Relaxed structures: RuMnO4

Biaxial strain was applied to RuMnO4 in the (001) plane. Positive strain is tensile. Indices refer to the conventional cell of the ordered crystal (Pmmm). On the tetragonal axes of the simpler crystal in which Mn and Ru aren't told apart, (001) is of the type {110}. The atoms and the rest of the lattice relaxed, so that the only stress is the imposed one.

RuMnO4 (Pmmm), -1% biaxial strain in the (001) plane, spin-polarized, relaxed in PBEsol (VASP):
{"group": "Pmmm", "cell": {"a": 2.945, "b": 6.2, "c": 6.312}, "sites": [["Mn", "1a", 0, 0, 0], ["Mn", "1d", 0.5, 0, 0.5], ["O", "2m", 0, 0.2984, 0], ["O", "2n", 0, 0.1912, 0.5], ["O", "2s", 0.5, 0, 0.1956], ["O", "2t", 0.5, 0.5, 0.3013], ["Ru", "1f", 0.5, 0.5, 0], ["Ru", "1g", 0, 0.5, 0.5]]}

RuMnO4 (Pmmm), -2% biaxial strain in the (001) plane, spin-polarized, relaxed in PBEsol (VASP):
{"group": "Pmmm", "cell": {"a": 2.915, "b": 6.137, "c": 6.353}, "sites": [["Mn", "1a", 0, 0, 0], ["Mn", "1d", 0.5, 0, 0.5], ["O", "2m", 0, 0.297, 0], ["O", "2n", 0, 0.1911, 0.5], ["O", "2s", 0.5, 0, 0.1962], ["O", "2t", 0.5, 0.5, 0.299], ["Ru", "1f", 0.5, 0.5, 0], ["Ru", "1g", 0, 0.5, 0.5]]}

RuMnO4 (Pmmm), -3% biaxial strain in the (001) plane, spin-polarized, relaxed in PBEsol (VASP):
{"group": "Pmmm", "cell": {"a": 2.885, "b": 6.074, "c": 6.397}, "sites": [["Mn", "1a", 0, 0, 0], ["Mn", "1d", 0.5, 0, 0.5], ["O", "2m", 0, 0.2957, 0], ["O", "2n", 0, 0.1908, 0.5], ["O", "2s", 0.5, 0, 0.1968], ["O", "2t", 0.5, 0.5, 0.2966], ["Ru", "1f", 0.5, 0.5, 0], ["Ru", "1g", 0, 0.5, 0.5]]}

RuMnO4 (Pmmm), -3% biaxial strain in the (001) plane, other dimensions held, spin-polarized, relaxed in PBEsol (VASP):
{"group": "Pmmm", "cell": {"a": 2.885, "b": 6.074, "c": 6.281}, "sites": [["Mn", "1a", 0, 0, 0], ["Mn", "1d", 0.5, 0, 0.5], ["O", "2m", 0, 0.2957, 0], ["O", "2n", 0, 0.1909, 0.5], ["O", "2s", 0.5, 0, 0.1973], ["O", "2t", 0.5, 0.5, 0.2986], ["Ru", "1f", 0.5, 0.5, 0], ["Ru", "1g", 0, 0.5, 0.5]]}
